Relaxed structures: ZrO2

One point defect at a time was put into ZrO2: O vacancy (2-fold site); Zr vacancy; He interstitial. The perfect cell has 24 atoms. Its lattice was held, and the atoms relaxed.

A neutral O vacancy (2-fold site) in ZrO2 (Pnma), 24-atom cell, relaxed in PBEsol (VASP):
23
Lattice="-6.4949 4.0059 0 6.4949 4.0059 0 0 -4.0059 -9.685" pbc="T T T"
O -3.271 1.001 -8.926
O 3.335 1.001 -8.938
Zr -3.239 -1.014 -8.359
Zr 3.256 -0.989 -8.359
O -1.62 -1 -7.264
O 1.628 -0.952 -7.262
O -1.62 3.003 -7.264
O 1.628 2.955 -7.262
Zr -0.002 -0.989 -6.167
Zr -0.002 2.992 -6.167
O -0.077 1.001 -5.588
O 0.031 5.007 -5.601
O -0.061 -0.986 -4.016
O -0.061 2.989 -4.016
Zr -0.071 1.001 -3.453
Zr 0.019 5.007 -3.484
O 1.74 5.007 -2.519
O -1.624 5.007 -2.419
O 1.507 1.001 -2.324
Zr -3.268 5.007 -1.357
Zr 3.318 5.007 -1.388
O -3.192 2.989 -0.825
O 3.302 3.02 -0.825

A neutral Zr vacancy in ZrO2 (Pnma), 24-atom cell, spin-polarized, relaxed in PBEsol (VASP):
23
Lattice="-6.4949 4.0059 0 6.4949 4.0059 0 0 -4.0059 -9.685" pbc="T T T"
O -3.492 1.001 -8.956
O 3.557 1.001 -8.5
Zr -2.933 -1.074 -8.275
Zr 3.562 -0.929 -8.275
O -1.246 -0.748 -7.331
O -1.246 2.751 -7.331
O 1.971 -1.134 -7.123
O 1.971 3.137 -7.123
Zr 0.283 -0.985 -6.173
Zr 0.283 2.988 -6.173
O 0.029 5.007 -5.692
O 0.477 1.001 -5.541
O -0.19 -1.005 -4.045
O -0.19 3.008 -4.045
Zr -0.554 5.007 -3.663
Zr -0.134 1.001 -3.534
O -2.086 1.001 -3.14
O -2.433 5.007 -3.115
O 0.702 5.007 -2.125
O 1.124 1.001 -2.038
Zr -3.508 5.007 -1.478
O 3.66 2.691 -0.602
O -2.835 3.318 -0.602

A neutral He interstitial in ZrO2 (Pnma), 24-atom cell, relaxed in PBEsol (VASP):
25
Lattice="-6.4949 4.0059 0 6.4949 4.0059 0 0 -4.0059 -9.685" pbc="T T T"
O -3.225 1.002 -8.894
O 3.27 1.001 -8.894
Zr -3.226 -1.001 -8.341
Zr 3.269 -1.001 -8.342
O -1.591 -1.001 -7.274
O -1.591 3.004 -7.275
O 1.657 -1.001 -7.245
O 1.656 3.004 -7.246
Zr 0.022 -1.001 -6.178
Zr 0.021 3.004 -6.179
O 0.025 1.002 -5.625
O 0.025 5.007 -5.625
He 3.191 3.004 -4.498
O -0.022 -1.001 -4.052
O -0.024 3.004 -4.052
Zr -0.02 1.002 -3.498
Zr -0.02 5.007 -3.498
O -1.655 1.002 -2.432
O 1.592 1.001 -2.401
O -1.655 5.007 -2.432
O 1.592 5.008 -2.401
Zr -3.267 5.007 -1.335
Zr 3.228 5.008 -1.335
O -3.268 3.004 -0.783
O 3.227 3.004 -0.783
